La2RuBiO6 (Fm-3m)

This crystal was modelled from La2FeAlO6 (Fm-3m; itself made from LaAlO3 by substitution) by replacing Fe by Ru, then replacing Al by Bi.

How was it computed?
Structure relaxed by LDA in the program VASP. Also run on that structure: r2SCAN (GPAW). Relaxed separately: the machine-learned potential SevenNet-l3i5.

Computing times, on virtual CPUs of a shared server
Method | k-points | One run
LDA (VASP) | 7×7×7 | not given
r2SCAN (GPAW) | 7×7×7 | 6.3 min on 8 CPUs
SevenNet-l3i5 | n/a | under 1 s on 1 CPU
One run is the wall time to compute the 10-atom cell from scratch, at fixed geometry with those k-points, plus any analysis of its bands, orbitals and charges, which differs between methods.

A machine-learned potential finds that this structure, once disturbed, distorts and gains at least 343 meV per atom. The density of states is a broadened average over interpolated bands, and can be 20% or more from the value at the Fermi level itself. LDA often misses the gap of magnetic compounds like this one. The spins were started parallel, and another order may lie lower.

Where are the atoms?
data_La2RuBiO6
_symmetry_space_group_name_H-M 'Fm-3m'
_symmetry_Int_Tables_number 225
_cell_length_a 8.25
_cell_length_b 8.25
_cell_length_c 8.25
_cell_angle_alpha 90
_cell_angle_beta 90
_cell_angle_gamma 90
loop_
_atom_site_label
_atom_site_fract_x
_atom_site_fract_y
_atom_site_fract_z
O1 0 0 0.2349
Bi1 0 0 0.5
Ru1 0 0 0
La1 0.25 0.25 0.25

What does the calculation predict?
Property | Method and value
Formation energy (eV/atom) | LDA gives −2.187, SevenNet-l3i5 gives −1.805
Spin moment per atom (μB) | LDA gives 0.06, r2SCAN gives 0.10
Volume per atom (Å³) | LDA gives 14.04, SevenNet-l3i5 gives 15.01
Density of states at E_F (states/eV per atom) | LDA gives 0.46, r2SCAN gives 0.36

It has no band gap in LDA, and the states at the Fermi level are mainly Ru d.

What is known of its stability?
At 0 K, SevenNet-l3i5 finds it unstable, with imaginary vibration at the zone centre (down to 278i cm⁻¹).